Relaxed structures: Sr2CdInBi4

In Sr2CdInBi4, every In atom was replaced by Al or Ga. Each began in the structure of Sr2CdInBi4, and the atoms and the lattice relaxed within its symmetry.

Sr2CdAlBi4 (I-4m2), held on the lattice of Sr2CdInBi4, relaxed in PBE (Quantum ESPRESSO):
{"group": "I-4m2", "cell": {"a": 4.881, "c": 21.564}, "sites": [["Al", "2d", 0, 0.5, 0.75], ["Bi", "4e", 0, 0, 0.3359], ["Bi", "4f", 0, 0.5, 0.501], ["Cd", "2c", 0, 0.5, 0.25], ["Sr", "4e", 0, 0, 0.1184]]}
